Relaxed structures: SrBi2HfO6

In SrBi2HfO6, one Bi atom in 6 (site 2 of 2) was replaced by As, Sb or Pb. All runs used one cell of 30 atoms, in which the atoms and the lattice relaxed.

As substituting for Bi (site 2 of 2) in SrBi2HfO6 (R3), 1 in 6, relaxed in HSE06 (VASP) (doubtful: the result may have an error that comes from the set-up or the analysis):
30
Lattice="-3.0359 5.2584 0 3.0359 5.2584 0 0 0 -16.0858" pbc="T T T"
O 0.663 2.126 -15.306
O -1.527 3.621 -15.306
O 0.863 4.77 -15.306
Bi 0 7.011 -14.2
Hf 0 3.506 -13.686
O -0.273 5.31 -12.845
O 1.609 7.625 -12.845
O -1.336 8.098 -12.845
Sr 0 7.011 -11.016
As 0 0 -10.87
O 1.601 5.525 -9.791
O -2.087 6.367 -9.791
O 0.486 9.141 -9.791
Bi 0 3.506 -8.671
Hf 0 0 -8.13
O -0.296 1.824 -7.341
O 1.605 4.09 -7.341
O -1.308 4.603 -7.341
Bi 0 7.011 -5.939
Sr 0 3.506 -5.33
O 0.661 5.629 -4.499
O -1.527 7.129 -4.499
O 0.866 8.275 -4.499
Bi 0 0 -3.363
Hf 0 7.011 -2.889
O -1.377 5.802 -2.055
O 1.736 6.423 -2.055
O -0.359 8.809 -2.055
Bi 0 3.506 -0.661
Sr 0 0 -0.031

As substituting for Bi (site 2 of 2) in SrBi2HfO6 (R3), 1 in 6, relaxed in PBEsol (VASP):
30
Lattice="-2.9991 5.1946 0 2.9991 5.1946 0 0 0 -15.0466" pbc="T T T"
Sr 0 0 -14.909
O 0.804 2.151 -14.271
O -1.538 3.423 -14.271
O 0.735 4.815 -14.271
Bi 0 6.926 -13.327
Hf 0 3.463 -12.68
O -0.549 5.215 -11.848
O 1.756 7.306 -11.848
O -1.207 8.257 -11.848
As 0 0 -10.466
Sr 0 6.926 -10.151
O 1.536 5.216 -9.27
O -2.249 6.451 -9.27
O 0.713 9.112 -9.27
Bi 0 3.463 -8.342
Hf 0 0 -7.64
O -0.528 1.79 -6.873
O 1.713 3.842 -6.873
O -1.185 4.757 -6.873
Bi 0 6.926 -5.773
Sr 0 3.463 -4.966
O 0.778 5.595 -4.229
O -1.542 6.918 -4.229
O 0.764 8.266 -4.229
Bi 0 0 -3.23
Hf 0 6.926 -2.658
O -1.258 5.588 -1.811
O 1.788 6.505 -1.811
O -0.53 8.685 -1.811
Bi 0 3.463 -0.769

As substituting for Bi (site 2 of 2) in SrBi2HfO6 (R3), 1 in 6, relaxed in r2SCAN (VASP) (doubtful: the result may have an error that comes from the set-up or the analysis):
30
Lattice="-3.0319 5.2513 0 3.0319 5.2513 0 0 0 -15.529" pbc="T T T"
Sr 0 0 -15.471
O 0.745 2.157 -14.786
O -1.536 3.527 -14.786
O 0.791 4.818 -14.786
Bi 0 7.002 -13.759
Hf 0 3.501 -13.172
O -0.382 5.29 -12.339
O 1.673 7.527 -12.339
O -1.291 8.188 -12.339
As 0 0 -10.599
Sr 0 7.002 -10.575
O 1.58 5.41 -9.482
O -2.169 6.43 -9.482
O 0.589 9.166 -9.482
Bi 0 3.501 -8.457
Hf 0 0 -7.826
O -0.391 1.82 -7.063
O 1.651 4.003 -7.063
O -1.26 4.68 -7.063
Bi 0 7.002 -5.852
Sr 0 3.501 -5.091
O 0.732 5.652 -4.363
O -1.535 7.043 -4.363
O 0.803 8.31 -4.363
Bi 0 0 -3.298
Hf 0 7.002 -2.764
O -1.329 5.729 -1.935
O 1.767 6.487 -1.935
O -0.438 8.789 -1.935
Bi 0 3.501 -0.745

Sb substituting for Bi (site 2 of 2) in SrBi2HfO6 (R3), 1 in 6, relaxed in HSE06 (VASP):
30
Lattice="-3.0254 5.2401 0 3.0254 5.2401 0 0 0 -15.4702" pbc="T T T"
Sr 0 0 -15.431
O 0.724 2.143 -14.661
O -1.532 3.542 -14.661
O 0.808 4.796 -14.661
Bi 0 6.987 -13.621
Hf 0 3.493 -13.079
O -0.41 5.282 -12.229
O 1.681 7.484 -12.229
O -1.271 8.194 -12.229
Sb 0 0 -10.861
Sr 0 6.987 -10.386
O 1.525 5.318 -9.499
O -2.208 6.501 -9.499
O 0.683 9.142 -9.499
Bi 0 3.493 -8.458
Hf 0 0 -7.897
O -0.437 1.798 -7.08
O 1.687 3.962 -7.08
O -1.249 4.72 -7.08
Bi 0 6.987 -5.821
Sr 0 3.493 -5.138
O 0.713 5.629 -4.334
O -1.532 7.048 -4.334
O 0.819 8.283 -4.334
Bi 0 0 -3.279
Hf 0 6.987 -2.759
O -1.325 5.705 -1.917
O 1.773 6.48 -1.917
O -0.447 8.776 -1.917
Bi 0 3.493 -0.68

Sb substituting for Bi (site 2 of 2) in SrBi2HfO6 (R3), 1 in 6, relaxed in PBEsol (VASP):
30
Lattice="-2.9903 5.1793 0 2.9903 5.1793 0 0 0 -14.8918" pbc="T T T"
Sr 0 0 -14.791
O 0.814 2.14 -14.077
O -1.544 3.404 -14.077
O 0.73 4.814 -14.077
Bi 0 6.906 -13.182
Hf 0 3.453 -12.533
O -0.595 5.188 -11.662
O 1.785 7.25 -11.662
O -1.19 8.279 -11.662
Sb 0 0 -10.671
Sr 0 6.906 -9.912
O 0.716 1.326 -9.186
O -2.199 3.896 -9.186
O 1.484 5.136 -9.186
Bi 0 3.453 -8.311
Hf 0 0 -7.618
O -0.611 1.752 -6.791
O 1.778 3.774 -6.791
O -1.167 4.832 -6.791
Bi 0 6.906 -5.773
Sr 0 3.453 -4.952
O 0.794 5.576 -4.165
O -1.548 6.883 -4.165
O 0.754 8.258 -4.165
Bi 0 0 -3.249
Hf 0 6.906 -2.632
O -1.213 5.521 -1.764
O 1.806 6.548 -1.764
O -0.593 8.649 -1.764
Bi 0 3.453 -0.795

Sb substituting for Bi (site 2 of 2) in SrBi2HfO6 (R3), 1 in 6, relaxed in r2SCAN (VASP):
30
Lattice="-3.0196 5.2301 0 3.0196 5.2301 0 0 0 -15.0193" pbc="T T T"
Sr 0 0 -14.913
O 0.785 2.163 -14.219
O -1.539 3.469 -14.219
O 0.754 4.829 -14.219
Bi 0 6.973 -13.269
Hf 0 3.487 -12.652
O -0.501 5.255 -11.797
O 1.739 7.399 -11.797
O -1.238 8.267 -11.797
Sb 0 0 -10.68
Sr 0 6.973 -10.005
O 0.745 1.303 -9.263
O -2.264 3.934 -9.263
O 1.519 5.224 -9.263
Bi 0 3.487 -8.328
Hf 0 0 -7.67
O -0.532 1.783 -6.862
O 1.742 3.878 -6.862
O -1.21 4.8 -6.862
Bi 0 6.973 -5.764
Sr 0 3.487 -4.974
O 0.765 5.635 -4.213
O -1.541 6.98 -4.213
O 0.776 8.305 -4.213
Bi 0 0 -3.242
Hf 0 6.973 -2.654
O -1.274 5.635 -1.807
O 1.796 6.54 -1.807
O -0.522 8.746 -1.807
Bi 0 3.487 -0.753

Pb substituting for Bi (site 2 of 2) in SrBi2HfO6 (R3), 1 in 6, spin-polarized, relaxed in HSE06 (VASP):
30
Lattice="-2.9748 5.1525 0 2.9748 5.1525 0 0 0 -15.4578" pbc="T T T"
O 0.737 2.089 -14.619
O -1.534 3.469 -14.619
O 0.797 4.747 -14.619
Bi 0 6.87 -13.659
Hf 0 3.435 -13.083
O -0.5 5.194 -12.197
O 1.702 7.275 -12.197
O -1.202 8.142 -12.197
Pb 0 0 -11.293
Sr 0 6.87 -10.281
O 0.673 1.482 -9.369
O -2.028 3.829 -9.369
O 1.355 4.995 -9.369
Bi 0 3.435 -8.447
Hf 0 0 -7.944
O -0.575 1.743 -7.006
O 1.753 3.783 -7.006
O -1.178 4.779 -7.006
Bi 0 6.87 -5.906
Sr 0 3.435 -5.121
O 0.789 5.553 -4.326
O -1.535 6.846 -4.326
O 0.747 8.212 -4.326
Bi 0 0 -3.368
Hf 0 6.87 -2.775
O -1.212 5.501 -1.9
O 1.792 6.505 -1.9
O -0.579 8.604 -1.9
Bi 0 3.435 -0.737
Sr 0 0 -0.055

Pb substituting for Bi (site 2 of 2) in SrBi2HfO6 (R3), 1 in 6, spin-polarized, relaxed in PBEsol (VASP):
30
Lattice="-2.9637 5.1333 0 2.9637 5.1333 0 0 0 -15.2747" pbc="T T T"
O 0.777 2.084 -14.451
O -1.547 3.419 -14.451
O 0.771 4.764 -14.451
Bi 0 6.844 -13.566
Hf 0 3.422 -12.933
O -0.561 5.158 -12.034
O 1.741 7.202 -12.034
O -1.18 8.173 -12.034
Pb 0 0 -11.206
Sr 0 6.844 -10.19
O 0.684 1.467 -9.247
O -2.036 3.808 -9.247
O 1.352 4.992 -9.247
Bi 0 3.422 -8.363
Hf 0 0 -7.83
O -0.615 1.718 -6.868
O 1.783 3.742 -6.868
O -1.168 4.806 -6.868
Bi 0 6.844 -5.922
Sr 0 3.422 -5.031
O 0.821 5.538 -4.268
O -1.542 6.787 -4.268
O 0.721 8.208 -4.268
Bi 0 0 -3.383
Hf 0 6.844 -2.736
O -1.157 5.428 -1.85
O 1.805 6.551 -1.85
O -0.648 8.554 -1.85
Bi 0 3.422 -0.826
Sr 0 0 -0.047

Pb substituting for Bi (site 2 of 2) in SrBi2HfO6 (R3), 1 in 6, spin-polarized, relaxed in r2SCAN (VASP):
30
Lattice="-2.9805 5.1623 0 2.9805 5.1623 0 0 0 -15.3188" pbc="T T T"
O 0.761 2.099 -14.492
O -1.544 3.454 -14.492
O 0.783 4.772 -14.492
Bi 0 6.883 -13.586
Hf 0 3.442 -12.961
O -0.526 5.193 -12.073
O 1.727 7.273 -12.073
O -1.201 8.183 -12.073
Pb 0 0 -11.24
Sr 0 6.883 -10.2
O 0.681 1.474 -9.276
O -2.045 3.836 -9.276
O 1.364 5.015 -9.276
Bi 0 3.442 -8.383
Hf 0 0 -7.853
O -0.591 1.733 -6.901
O 1.775 3.784 -6.901
O -1.184 4.808 -6.901
Bi 0 6.883 -5.914
Sr 0 3.442 -5.042
O 0.814 5.575 -4.29
O -1.54 6.833 -4.29
O 0.726 8.242 -4.29
Bi 0 0 -3.385
Hf 0 6.883 -2.743
O -1.186 5.489 -1.866
O 1.8 6.553 -1.866
O -0.614 8.607 -1.866
Bi 0 3.442 -0.794
Sr 0 0 -0.048
